Relaxed structures: YAg2GaAl

Films of YAg2GaAl with (100) faces were cut to different thicknesses. Each has the bulk's composition, and bare surfaces. Indices refer to the conventional cell of the ordered crystal (P4/nmm). The in-plane lattice was held at the bulk's, and all atoms relaxed.

YAg2GaAl (P4/nmm), relaxed in PBEsol (Quantum ESPRESSO):
{"group": "P4/nmm", "origin": 2, "cell": {"a": 4.141, "c": 11.202}, "sites": [["Ag", "2a", 0.25, 0.75, 0], ["Ag", "2c", 0.25, 0.25, 0.3618], ["Al", "2b", 0.25, 0.75, 0.5], ["Ga", "2c", 0.25, 0.25, 0.1406], ["Y", "2c", 0.25, 0.25, 0.752]]}

The (100) surface of YAg2GaAl (P4/nmm), 4.1 Å film, relaxed in r2SCAN (VASP):
10
Lattice="4.1776 0 0 0 11.2658 0 0 0 15.0714" pbc="T T F"
Ag 0 4.216 6.121
Ga 0 1.552 6.263
Al 2.089 5.897 6.632
Ag 2.089 11.18 6.563
Y 0 8.44 7.078
Y 2.089 2.826 7.994
Al 0 5.369 8.44
Ag 0 0.085 8.508
Ga 2.089 9.714 8.809
Ag 2.089 7.049 8.951

The (100) surface of YAg2GaAl (P4/nmm), 4.1 Å film, relaxed in PBEsol (Quantum ESPRESSO):
10
Lattice="4.141 0 0 0 11.202 0 0 0 15.0714" pbc="T T F"
Ga 0 1.511 6.214
Ag 0 4.157 6.172
Al 2.071 5.816 6.622
Ag 2.071 11.099 6.566
Y 0 8.465 7.128
Y 2.071 2.737 7.943
Al 0 5.386 8.449
Ag 0 0.103 8.505
Ag 2.071 7.045 8.899
Ga 2.071 9.691 8.857

The (100) surface of YAg2GaAl (P4/nmm), 6.2 Å film, relaxed in r2SCAN (VASP):
15
Lattice="4.1776 0 0 0 11.2658 0 0 0 17.1428" pbc="T T F"
Ag 0 4.139 6.442
Ga 0 1.595 6.471
Al 2.089 5.702 6.463
Ag 2.089 11.242 6.515
Y 0 8.413 6.746
Ag 0 0.018 8.571
Y 2.089 2.769 8.571
Al 0 5.608 8.571
Ag 2.089 7.132 8.571
Ga 2.089 9.653 8.571
Y 0 8.413 10.397
Ag 2.089 11.242 10.628
Ga 0 1.595 10.672
Ag 0 4.139 10.7
Al 2.089 5.702 10.679

The (100) surface of YAg2GaAl (P4/nmm), 6.2 Å film, relaxed in PBEsol (Quantum ESPRESSO):
15
Lattice="4.141 0 0 0 11.202 0 0 0 17.1428" pbc="T T F"
Al 2.071 5.679 6.449
Ga 0 1.586 6.485
Ag 0 4.11 6.455
Ag 2.071 11.178 6.539
Y 0 8.377 6.762
Ag 0 0.008 8.571
Y 2.071 2.737 8.571
Al 0 5.569 8.571
Ag 2.071 7.092 8.571
Ga 2.071 9.598 8.571
Y 0 8.377 10.381
Ag 2.071 11.178 10.604
Ga 0 1.586 10.657
Ag 0 4.11 10.688
Al 2.071 5.679 10.694

The (100) surface of YAg2GaAl (P4/nmm), 8.3 Å film, relaxed in r2SCAN (VASP):
20
Lattice="4.1776 0 0 0 11.2658 0 0 0 19.2143" pbc="T T F"
Ag 0 4.212 6.258
Ga 0 1.586 6.442
Al 2.089 5.845 6.409
Ag 2.089 0.016 6.592
Y 0 8.37 6.815
Y 2.089 2.929 8.384
Al 0 5.62 8.445
Ag 0 11.215 8.548
Ag 2.089 7.117 8.704
Ga 2.089 9.616 8.71
Ga 0 1.65 10.504
Ag 0 4.149 10.51
Ag 2.089 0.051 10.666
Al 2.089 5.646 10.77
Y 0 8.337 10.83
Y 2.089 2.896 12.399
Ag 0 11.25 12.622
Al 0 5.42 12.806
Ga 2.089 9.68 12.772
Ag 2.089 7.054 12.956

The (100) surface of YAg2GaAl (P4/nmm), 8.3 Å film, relaxed in PBEsol (Quantum ESPRESSO):
20
Lattice="4.141 0 0 0 11.202 0 0 0 19.2143" pbc="T T F"
Ga 0 1.559 6.448
Ag 0 4.155 6.351
Al 2.071 5.758 6.46
Ag 2.071 11.192 6.591
Y 0 8.373 6.87
Y 2.071 2.824 8.41
Al 0 5.595 8.51
Ag 0 11.162 8.551
Ag 2.071 7.12 8.679
Ga 2.071 9.597 8.706
Ga 0 1.605 10.508
Ag 0 4.082 10.535
Ag 2.071 0.04 10.663
Al 2.071 5.607 10.705
Y 0 8.378 10.804
Y 2.071 2.829 12.345
Ag 0 0.01 12.624
Al 0 5.444 12.755
Ga 2.071 9.643 12.767
Ag 2.071 7.047 12.863
